Tetragonal BeCdGe2As4 from first principles

BeCdGe2As4 was derived from BeZnGe2As4 (I-42m) by replacing Zn by Cd.

The DFT code relaxed the cell in r2SCAN, with the DFT code's soft PAW datasets, plane waves to 500 eV, Gaussian smearing of 0.1 eV. A copy was also relaxed with the hybrid HSE06, PBEsol and the machine-learned potential PET-OMat-S.

Computing times, on virtual CPUs of a shared AMD EPYC server
Method | k-points | One run
r2SCAN | 9×9×9 | 3 min on 1 CPU
PBEsol | 9×9×9 | 2.1 min on 1 CPU
r2SCAN+SOC | 9×9×9 | 4.1 min on 2 CPUs
r2SCAN0+SOC | 3×3×3 | 5.7 min on 6 CPUs
HSE06 | 9×9×9 | 71 s on 16 CPUs
PET-OMat-S | n/a | under 1 s on 1 CPU
One run is the wall time to compute the 8-atom cell from scratch, at fixed geometry with those k-points, plus any analysis of its bands, orbitals and charges, which differs between methods. Semilocal runs correct the energies, forces and stresses of r2SCAN0+SOC for a coarse k-mesh, and a single run's time leaves them out.

The crystal is tetragonal (I-42m). Its primitive cell in extended XYZ format, in Å:
8
Lattice="-2.824 2.824 5.5982 2.824 -2.824 5.5982 2.824 2.824 -5.5982" pbc="T T T"
Be 0 0 0
Cd 0 0 5.598
Ge 2.824 0 2.799
Ge 0 2.824 2.799
As -1.554 1.554 6.951
As 1.554 1.554 4.245
As 1.554 -1.554 6.951
As 1.27 1.27 -1.353

Be has 4 As at 2.25 Å; Cd has 4 As at 2.58 Å; Ge has 4 As at 2.47 Å.

Band gap (eV): r2SCAN gives 0.00, HSE06 gives 0.21, PBEsol gives 0.00
Formation energy (eV/atom): r2SCAN gives −0.154, HSE06 gives −0.159, PBEsol gives −0.067, PET-OMat-S gives −0.095
Volume per atom (Å³): r2SCAN gives 22.32, HSE06 gives 22.29, PBEsol gives 22.08, PET-OMat-S gives 23.13
Bulk modulus (GPa): PET-OMat-S gives 59
Highest TO phonon at Γ (cm⁻¹): r2SCAN gives 503, PBEsol gives 514, PET-OMat-S gives 500

It has no band gap in r2SCAN.

At 0 K, r2SCAN finds no imaginary vibration at the zone centre.